Ge2Si3O10 (C2)

The starting structure is that of SiO2 (I-4m2), with 2/5 of the Si replaced by Ge in one ordered arrangement.

PBE: plane-wave DFT (Quantum ESPRESSO), gave the structure
HSE06@PBE: hybrid DFT (GPAW), at the PBE geometry
MACE-MPA-0: machine-learned potential, relaxed for itself

Computing times, on virtual CPUs of a shared server
Method | k-points | One run
PBE (Quantum ESPRESSO) | 4×4×4 | 2 min on 6 CPUs
HSE06@PBE (GPAW) | 2×2×2 | not given
MACE-MPA-0 | n/a | under 1 s on 1 CPU
One run is the wall time to compute the 15-atom cell from scratch, at fixed geometry with those k-points, plus any analysis of its bands, orbitals and charges, which differs between methods.

The crystal is monoclinic (C2). Its primitive cell in POSCAR format:
Ge2Si3O10
1.0
0.2089 -7.3647 -0.0001
7.3677 -0.0014 -0.0001
-3.6627 3.5609 6.0601
O Si Ge
10 3 2
Direct
0.0297 0.9148 0.1432
0.7108 0.9613 0.8302
0.0852 0.9703 0.8568
0.0387 0.2892 0.1698
0.7616 0.7109 0.4533
0.2891 0.2384 0.5467
0.3901 0.863 0.3936
0.4714 0.5286 0.5
0.0896 0.9104 0.5
0.137 0.6099 0.6064
0.9663 0.0337 0
0.2003 0.9816 0.398
0.0184 0.7997 0.602
0.5796 0.7678 0.5455
0.2322 0.4204 0.4545

At 0 K, MACE-MPA-0 finds no imaginary vibration at the zone centre.

Band gap (eV): PBE gives 4.43, HSE06@PBE gives 6.33
Formation energy (eV/atom): PBE gives −2.289, MACE-MPA-0 gives −2.477
Volume per atom (Å³): PBE gives 21.92, MACE-MPA-0 gives 22.12
Bulk modulus (GPa): MACE-MPA-0 gives 16

In PBE the gap is direct; the valence edge is mainly O p. The force field rigid-ion Morse disagrees on the bulk modulus, giving 64 GPa.